Relaxed structures: SiO2

Biaxial strain was applied to SiO2 in the (001) plane. Positive strain is tensile. The atoms and the rest of the lattice relaxed, so that the only stress is the imposed one.

SiO2 (I-42d), -0.8% biaxial strain in the (001) plane, relaxed in HSE06 (VASP):
{"group": "I-42d", "cell": {"a": 4.995, "c": 7.357}, "sites": [["O", "8d", 0.086, 0.75, 0.125], ["Si", "4a", 0, 0, 0]]}

SiO2 (I-42d), -0.8% biaxial strain in the (001) plane, relaxed in PBEsol (Quantum ESPRESSO):
{"group": "I-42d", "cell": {"a": 4.939, "c": 7.36}, "sites": [["O", "8d", 0.1025, 0.75, 0.125], ["Si", "4a", 0, 0, 0]]}

SiO2 (I-42d), -0.8% biaxial strain in the (001) plane, relaxed in r2SCAN (VASP):
{"group": "I-42d", "cell": {"a": 4.923, "c": 7.344}, "sites": [["O", "8d", 0.1004, 0.75, 0.125], ["Si", "4a", 0, 0, 0]]}

SiO2 (I-42d), -0.8% biaxial strain in the (001) plane, relaxed in BEEF-vdW (VASP):
{"group": "I-42d", "cell": {"a": 4.921, "c": 7.39}, "sites": [["O", "8d", 0.1066, 0.75, 0.125], ["Si", "4a", 0, 0, 0]]}

SiO2 (I-42d), -0.8% biaxial strain in the (001) plane, relaxed in LDA (GPAW):
{"group": "I-42d", "cell": {"a": 4.876, "c": 7.333}, "sites": [["O", "8d", 0.1122, 0.75, 0.125], ["Si", "4a", 0, 0, 0]]}

SiO2 (I-42d), -0.8% biaxial strain in the (001) plane, relaxed in MS2 (VASP):
{"group": "I-42d", "cell": {"a": 4.967, "c": 7.344}, "sites": [["O", "8d", 0.0932, 0.75, 0.125], ["Si", "4a", 0, 0, 0]]}

SiO2 (I-42d), -0.8% biaxial strain in the (001) plane, relaxed in r2SCANh (VASP):
{"group": "I-42d", "cell": {"a": 4.927, "c": 7.334}, "sites": [["O", "8d", 0.0974, 0.75, 0.125], ["Si", "4a", 0, 0, 0]]}

SiO2 (I-42d), +0.8% biaxial strain in the (001) plane, relaxed in HSE06 (VASP):
{"group": "I-42d", "cell": {"a": 5.075, "c": 7.305}, "sites": [["O", "8d", 0.0752, 0.75, 0.125], ["Si", "4a", 0, 0, 0]]}

SiO2 (I-42d), +0.8% biaxial strain in the (001) plane, relaxed in PBEsol (Quantum ESPRESSO):
{"group": "I-42d", "cell": {"a": 5.019, "c": 7.319}, "sites": [["O", "8d", 0.0924, 0.75, 0.125], ["Si", "4a", 0, 0, 0]]}

SiO2 (I-42d), +0.8% biaxial strain in the (001) plane, relaxed in r2SCAN (VASP):
{"group": "I-42d", "cell": {"a": 5.002, "c": 7.306}, "sites": [["O", "8d", 0.0899, 0.75, 0.125], ["Si", "4a", 0, 0, 0]]}

SiO2 (I-42d), +0.8% biaxial strain in the (001) plane, relaxed in BEEF-vdW (VASP):
{"group": "I-42d", "cell": {"a": 5.0, "c": 7.339}, "sites": [["O", "8d", 0.0973, 0.75, 0.125], ["Si", "4a", 0, 0, 0]]}

SiO2 (I-42d), +0.8% biaxial strain in the (001) plane, relaxed in LDA (GPAW):
{"group": "I-42d", "cell": {"a": 4.954, "c": 7.29}, "sites": [["O", "8d", 0.1028, 0.75, 0.125], ["Si", "4a", 0, 0, 0]]}

SiO2 (I-42d), +0.8% biaxial strain in the (001) plane, relaxed in MS2 (VASP):
{"group": "I-42d", "cell": {"a": 5.047, "c": 7.309}, "sites": [["O", "8d", 0.0817, 0.75, 0.125], ["Si", "4a", 0, 0, 0]]}

SiO2 (I-42d), +0.8% biaxial strain in the (001) plane, relaxed in r2SCANh (VASP):
{"group": "I-42d", "cell": {"a": 5.006, "c": 7.299}, "sites": [["O", "8d", 0.0864, 0.75, 0.125], ["Si", "4a", 0, 0, 0]]}

SiO2 (I-42d), +1.6% biaxial strain in the (001) plane, relaxed in HSE06 (VASP):
{"group": "I-42d", "cell": {"a": 5.116, "c": 7.284}, "sites": [["O", "8d", 0.0691, 0.75, 0.125], ["Si", "4a", 0, 0, 0]]}

SiO2 (I-42d), +1.6% biaxial strain in the (001) plane, relaxed in PBEsol (Quantum ESPRESSO):
{"group": "I-42d", "cell": {"a": 5.059, "c": 7.3}, "sites": [["O", "8d", 0.0869, 0.75, 0.125], ["Si", "4a", 0, 0, 0]]}

SiO2 (I-42d), +1.6% biaxial strain in the (001) plane, relaxed in r2SCAN (VASP):
{"group": "I-42d", "cell": {"a": 5.042, "c": 7.287}, "sites": [["O", "8d", 0.0844, 0.75, 0.125], ["Si", "4a", 0, 0, 0]]}

SiO2 (I-42d), +1.6% biaxial strain in the (001) plane, relaxed in BEEF-vdW (VASP):
{"group": "I-42d", "cell": {"a": 5.04, "c": 7.313}, "sites": [["O", "8d", 0.0925, 0.75, 0.125], ["Si", "4a", 0, 0, 0]]}

SiO2 (I-42d), +1.6% biaxial strain in the (001) plane, relaxed in LDA (GPAW):
{"group": "I-42d", "cell": {"a": 4.994, "c": 7.271}, "sites": [["O", "8d", 0.0978, 0.75, 0.125], ["Si", "4a", 0, 0, 0]]}

SiO2 (I-42d), +1.6% biaxial strain in the (001) plane, relaxed in MS2 (VASP):
{"group": "I-42d", "cell": {"a": 5.087, "c": 7.286}, "sites": [["O", "8d", 0.0758, 0.75, 0.125], ["Si", "4a", 0, 0, 0]]}

SiO2 (I-42d), +1.6% biaxial strain in the (001) plane, relaxed in r2SCANh (VASP):
{"group": "I-42d", "cell": {"a": 5.046, "c": 7.281}, "sites": [["O", "8d", 0.0807, 0.75, 0.125], ["Si", "4a", 0, 0, 0]]}

SiO2 (I-42d), +1.6% biaxial strain in the (001) plane, other dimensions held, relaxed in HSE06 (VASP):
{"group": "I-42d", "cell": {"a": 5.116, "c": 7.334}, "sites": [["O", "8d", 0.0661, 0.75, 0.125], ["Si", "4a", 0, 0, 0]]}

SiO2 (I-42d), +1.6% biaxial strain in the (001) plane, other dimensions held, relaxed in PBEsol (Quantum ESPRESSO):
{"group": "I-42d", "cell": {"a": 5.059, "c": 7.339}, "sites": [["O", "8d", 0.0852, 0.75, 0.125], ["Si", "4a", 0, 0, 0]]}

SiO2 (I-42d), +1.6% biaxial strain in the (001) plane, other dimensions held, relaxed in r2SCAN (VASP):
{"group": "I-42d", "cell": {"a": 5.042, "c": 7.325}, "sites": [["O", "8d", 0.0825, 0.75, 0.125], ["Si", "4a", 0, 0, 0]]}

SiO2 (I-42d), +1.6% biaxial strain in the (001) plane, other dimensions held, relaxed in BEEF-vdW (VASP):
{"group": "I-42d", "cell": {"a": 5.04, "c": 7.366}, "sites": [["O", "8d", 0.0902, 0.75, 0.125], ["Si", "4a", 0, 0, 0]]}

SiO2 (I-42d), +1.6% biaxial strain in the (001) plane, other dimensions held, relaxed in LDA (GPAW):
{"group": "I-42d", "cell": {"a": 4.994, "c": 7.311}, "sites": [["O", "8d", 0.0965, 0.75, 0.125], ["Si", "4a", 0, 0, 0]]}

SiO2 (I-42d), +1.6% biaxial strain in the (001) plane, other dimensions held, relaxed in MS2 (VASP):
{"group": "I-42d", "cell": {"a": 5.087, "c": 7.328}, "sites": [["O", "8d", 0.0736, 0.75, 0.125], ["Si", "4a", 0, 0, 0]]}

SiO2 (I-42d), +1.6% biaxial strain in the (001) plane, other dimensions held, relaxed in r2SCANh (VASP):
{"group": "I-42d", "cell": {"a": 5.046, "c": 7.313}, "sites": [["O", "8d", 0.0796, 0.75, 0.125], ["Si", "4a", 0, 0, 0]]}
